Crystal record: ZrRe2Pd9 (P4/mmm)

ZrRe2Pd9 was built from ZrMn2Pd9 (P4/mmm) by replacing Mn by Re.

How was it computed?
The geometry is from PBEsol (VASP, 500 eV cutoff) under symmetry constraints. Single-point runs followed with r2SCAN (Quantum ESPRESSO). Values from the machine-learned potential PET-OMat-S follow a separate relaxation.

Computing times, on virtual CPUs of a shared Intel Xeon server
Method | k-points | One run
PBEsol (VASP) | 8×8×3 | not given
r2SCAN (Quantum ESPRESSO) | 8×8×3 | 23 min on 16 CPUs
TASK (VASP) | 8×8×3 | not given
PET-OMat-S | n/a | under 1 s on 1 CPU
PBEsol+DMFT (w2dynamics) | 10×10×4 | not given
One run is the wall time to compute the 12-atom cell from scratch, at fixed geometry with those k-points, plus any analysis of its bands, orbitals and charges, which differs between methods. DMFT's k-points and times are for primitive cells, which can have fewer atoms, and one run covers its bands and all the iterations of its loop.

The spins were started parallel, and another order may lie lower.

Where are the atoms?
The crystal is tetragonal (P4/mmm). Its primitive cell in extended XYZ format, in Å:
12
Lattice="3.907 0 0 0 0 -3.907 0 11.7189 0" pbc="T T T"
Re 0 3.962 0
Re 0 7.757 0
Zr 0 0 0
Pd 1.954 0 -1.954
Pd 0 5.859 -1.954
Pd 1.954 5.859 0
Pd 1.954 3.93 -1.954
Pd 1.954 7.789 -1.954
Pd 0 2.011 -1.954
Pd 0 9.708 -1.954
Pd 1.954 2.011 0
Pd 1.954 9.708 0

What does the calculation predict?
Property | Method and value
Formation energy (eV/atom) | PBEsol gives −0.074, PET-OMat-S gives −0.074
Spin moment per atom (μB) | PBEsol gives 0.36, r2SCAN gives 0.53
Volume per atom (Å³) | PBEsol gives 14.91, PET-OMat-S gives 15.61
Bulk modulus (GPa) | PET-OMat-S gives 183

It has no band gap in PBEsol, and the states at the Fermi level are mainly Re d and Pd d. All-electron LDA in the program FLEUR disagrees on the spin moment per atom, giving 0.10 μB. LDA in the program GPAW disagrees on the spin moment per atom, giving 0.14 μB. Dynamical mean-field theory (PBEsol+DMFT in w2dynamics; U = 5.1 eV and J = 0.7 eV on Pd d) describes the paramagnet at 600 K. Such results depend on U and J. The paramagnet is a Fermi liquid. It has a mass enhancement of 1.0 and no large unscreened d moment.

What is known of its stability?
At 0 K, PET-OMat-S finds no imaginary vibration in a supercell of 48 atoms.